Relaxed structures: Y2O2Te

In Y2O2Te, a fraction x of the Te atoms was replaced by Se. Every composition used one cell of 10 atoms with 2 of these sites, and the atoms and the lattice relaxed.

Y2O2Se (I4/mmm), relaxed in PBE (VASP):
{"group": "I4/mmm", "cell": {"a": 3.838, "c": 12.141}, "sites": [["O", "4d", 0, 0.5, 0.25], ["Se", "2a", 0, 0, 0], ["Y", "4e", 0, 0, 0.3427]]}
